Computed properties of Ti3VC2P2 (P-6m2)

Ti3VC2P2 was modelled from Ti3VC2P2 (P3m1) by rearranging the Ti and V atoms into a pattern of space group P-6m2.

How was it computed?
r2SCAN: meta-GGA DFT (our DFT code), gave the structure
HSE06: hybrid DFT (our DFT code), at the r2SCAN geometry
PBEsol: plane-wave DFT (our DFT code), relaxed for itself

Computing times, on virtual CPUs of a shared AMD EPYC server
Method | k-points | One run
r2SCAN (our DFT code) | 11×11×2 | 1.7 min on 1 CPU
r2SCAN (VASP) | 11×11×2 | not given
PBEsol (our DFT code) | 11×11×2 | 42 s on 1 CPU
TM (VASP) | 11×11×2 | not given
HSE06 (our DFT code) | 10×10×2 | 84 s on 8 CPUs
PBEsol+DMFT (w2dynamics) | 12×12×2 | not given
One run is the wall time to compute the 16-atom cell from scratch, at fixed geometry with those k-points, plus any analysis of its bands, orbitals and charges, which differs between methods. DMFT's k-points and times are for primitive cells, which can have fewer atoms, and one run covers its bands and all the iterations of its loop.

The formation energy's elemental references include diamond-cubic C and orthorhombic P. HSE06 tends to make a metal's bands too wide and its moments too large, so a GGA is often nearer to measurement. The density of states is a broadened average over interpolated bands, and can be 20% or more from the value at the Fermi level itself.

Where are the atoms?
The crystal is hexagonal (P-6m2). Its primitive cell in POSCAR format:
Ti3VC2P2
1.0
3.1531 0 0
-1.5766 2.7307 0
0 0 22.5843
C P Ti V
4 4 6 2
Direct
0.6667 0.3333 0.205
0.6667 0.3333 0.7042
0.6667 0.3333 0.4515
0.6667 0.3333 0.9508
0 0 0.3335
0 0 0.8222
0.3333 0.6667 0.0779
0.3333 0.6667 0.5779
0 0 0.0024
0 0 0.5023
0 0 0.1534
0 0 0.6535
0.3333 0.6667 0.2567
0.3333 0.6667 0.8991
0.3333 0.6667 0.7518
0.3333 0.6667 0.404

What is known of its stability?
At 0 K, PBEsol finds no imaginary vibration at the zone centre.

What does the calculation predict?
Formation energy (eV/atom): r2SCAN gives −1.084, PBEsol gives −1.045
Volume per atom (Å³): r2SCAN gives 12.15, PBEsol gives 11.83
Bulk modulus (GPa): PBEsol gives 211
Density of states within 0.4 eV of E_F (states/eV per atom): r2SCAN gives 0.44, HSE06 gives 0.33, PBEsol gives 0.46
Shear modulus (GPa): PBEsol gives 122
Debye temperature from elasticity (K): PBEsol gives 723

It has no band gap in r2SCAN, and the states at the Fermi level are mainly Ti d and V d. It has none in HSE06 either. Dynamical mean-field theory (PBEsol+DMFT in w2dynamics; U = 3.7 eV and J = 0.57 eV on Ti d; U = 4.9 eV and J = 0.64 eV on V d; a static U of 2 eV on P p) describes the paramagnet at 600 K. Such results depend on U and J, and some true Mott insulators stay metals. The paramagnet is a Fermi liquid. It has a mass enhancement of 1.1 and no large unscreened d moment.